Relaxed structures: GaAl2PAs2

A uniaxial stress strained GaAl2PAs2 along [001]. Positive strain is tensile. Indices refer to the conventional cell of the ordered crystal (I-4m2). The atoms and the rest of the lattice relaxed, so that the only stress is the imposed one.

GaAl2PAs2 (I-4m2), relaxed in r2SCAN (VASP):
{"group": "I-4m2", "cell": {"a": 3.968, "c": 16.771}, "sites": [["Al", "4e", 0, 0, 0.3297], ["As", "4f", 0, 0.5, 0.5854], ["Ga", "2a", 0, 0, 0], ["P", "2c", 0, 0.5, 0.25]]}

GaAl2PAs2 (I-4m2), relaxed in vdW-DF3-opt1 (Quantum ESPRESSO):
{"group": "I-4m2", "cell": {"a": 3.971, "c": 16.775}, "sites": [["Al", "4e", 0, 0, 0.3302], ["As", "4f", 0, 0.5, 0.5848], ["Ga", "2a", 0, 0, 0], ["P", "2c", 0, 0.5, 0.25]]}

GaAl2PAs2 (I-4m2), -2% uniaxial strain along [001], relaxed in r2SCAN (VASP):
{"group": "I-4m2", "cell": {"a": 3.993, "c": 16.436}, "sites": [["Al", "4e", 0, 0, 0.3295], ["As", "4f", 0, 0.5, 0.5855], ["Ga", "2a", 0, 0, 0], ["P", "2c", 0, 0.5, 0.25]]}

GaAl2PAs2 (I-4m2), -2% uniaxial strain along [001], relaxed in PBEsol (VASP):
{"group": "I-4m2", "cell": {"a": 3.995, "c": 16.42}, "sites": [["Al", "4e", 0, 0, 0.3294], ["As", "4f", 0, 0.5, 0.5853], ["Ga", "2a", 0, 0, 0], ["P", "2c", 0, 0.5, 0.25]]}

GaAl2PAs2 (I-4m2), -2% uniaxial strain along [001], relaxed in vdW-DF3-opt1 (Quantum ESPRESSO):
{"group": "I-4m2", "cell": {"a": 3.997, "c": 16.44}, "sites": [["Al", "4e", 0, 0, 0.3301], ["As", "4f", 0, 0.5, 0.585], ["Ga", "2a", 0, 0, 0], ["P", "2c", 0, 0.5, 0.25]]}

GaAl2PAs2 (I-4m2), -1% uniaxial strain along [001], relaxed in r2SCAN (VASP):
{"group": "I-4m2", "cell": {"a": 3.98, "c": 16.604}, "sites": [["Al", "4e", 0, 0, 0.3296], ["As", "4f", 0, 0.5, 0.5854], ["Ga", "2a", 0, 0, 0], ["P", "2c", 0, 0.5, 0.25]]}

GaAl2PAs2 (I-4m2), -1% uniaxial strain along [001], relaxed in PBEsol (VASP):
{"group": "I-4m2", "cell": {"a": 3.982, "c": 16.588}, "sites": [["Al", "4e", 0, 0, 0.3295], ["As", "4f", 0, 0.5, 0.5852], ["Ga", "2a", 0, 0, 0], ["P", "2c", 0, 0.5, 0.25]]}

GaAl2PAs2 (I-4m2), -1% uniaxial strain along [001], relaxed in vdW-DF3-opt1 (Quantum ESPRESSO):
{"group": "I-4m2", "cell": {"a": 3.984, "c": 16.608}, "sites": [["Al", "4e", 0, 0, 0.3301], ["As", "4f", 0, 0.5, 0.5849], ["Ga", "2a", 0, 0, 0], ["P", "2c", 0, 0.5, 0.25]]}

GaAl2PAs2 (I-4m2), +1% uniaxial strain along [001], relaxed in r2SCAN (VASP):
{"group": "I-4m2", "cell": {"a": 3.955, "c": 16.939}, "sites": [["Al", "4e", 0, 0, 0.3297], ["As", "4f", 0, 0.5, 0.5853], ["Ga", "2a", 0, 0, 0], ["P", "2c", 0, 0.5, 0.25]]}

GaAl2PAs2 (I-4m2), +1% uniaxial strain along [001], relaxed in PBEsol (VASP):
{"group": "I-4m2", "cell": {"a": 3.956, "c": 16.923}, "sites": [["Al", "4e", 0, 0, 0.3296], ["As", "4f", 0, 0.5, 0.5851], ["Ga", "2a", 0, 0, 0], ["P", "2c", 0, 0.5, 0.25]]}

GaAl2PAs2 (I-4m2), +1% uniaxial strain along [001], relaxed in vdW-DF3-opt1 (Quantum ESPRESSO):
{"group": "I-4m2", "cell": {"a": 3.958, "c": 16.943}, "sites": [["Al", "4e", 0, 0, 0.3303], ["As", "4f", 0, 0.5, 0.5847], ["Ga", "2a", 0, 0, 0], ["P", "2c", 0, 0.5, 0.25]]}

GaAl2PAs2 (I-4m2), +2% uniaxial strain along [001], relaxed in r2SCAN (VASP):
{"group": "I-4m2", "cell": {"a": 3.943, "c": 17.107}, "sites": [["Al", "4e", 0, 0, 0.3298], ["As", "4f", 0, 0.5, 0.5852], ["Ga", "2a", 0, 0, 0], ["P", "2c", 0, 0.5, 0.25]]}

GaAl2PAs2 (I-4m2), +2% uniaxial strain along [001], relaxed in PBEsol (VASP):
{"group": "I-4m2", "cell": {"a": 3.943, "c": 17.091}, "sites": [["Al", "4e", 0, 0, 0.3297], ["As", "4f", 0, 0.5, 0.585], ["Ga", "2a", 0, 0, 0], ["P", "2c", 0, 0.5, 0.25]]}

GaAl2PAs2 (I-4m2), +2% uniaxial strain along [001], relaxed in vdW-DF3-opt1 (Quantum ESPRESSO):
{"group": "I-4m2", "cell": {"a": 3.946, "c": 17.111}, "sites": [["Al", "4e", 0, 0, 0.3303], ["As", "4f", 0, 0.5, 0.5846], ["Ga", "2a", 0, 0, 0], ["P", "2c", 0, 0.5, 0.25]]}

GaAl2PAs2 (I-4m2), +2% uniaxial strain along [001], other dimensions held, relaxed in r2SCAN (VASP):
{"group": "I-4m2", "cell": {"a": 3.968, "c": 17.107}, "sites": [["Al", "4e", 0, 0, 0.3298], ["As", "4f", 0, 0.5, 0.5853], ["Ga", "2a", 0, 0, 0], ["P", "2c", 0, 0.5, 0.25]]}

GaAl2PAs2 (I-4m2), +2% uniaxial strain along [001], other dimensions held, relaxed in PBEsol (VASP):
{"group": "I-4m2", "cell": {"a": 3.969, "c": 17.091}, "sites": [["Al", "4e", 0, 0, 0.3297], ["As", "4f", 0, 0.5, 0.585], ["Ga", "2a", 0, 0, 0], ["P", "2c", 0, 0.5, 0.25]]}

GaAl2PAs2 (I-4m2), +2% uniaxial strain along [001], other dimensions held, relaxed in vdW-DF3-opt1 (Quantum ESPRESSO):
{"group": "I-4m2", "cell": {"a": 3.971, "c": 17.111}, "sites": [["Al", "4e", 0, 0, 0.3303], ["As", "4f", 0, 0.5, 0.5847], ["Ga", "2a", 0, 0, 0], ["P", "2c", 0, 0.5, 0.25]]}
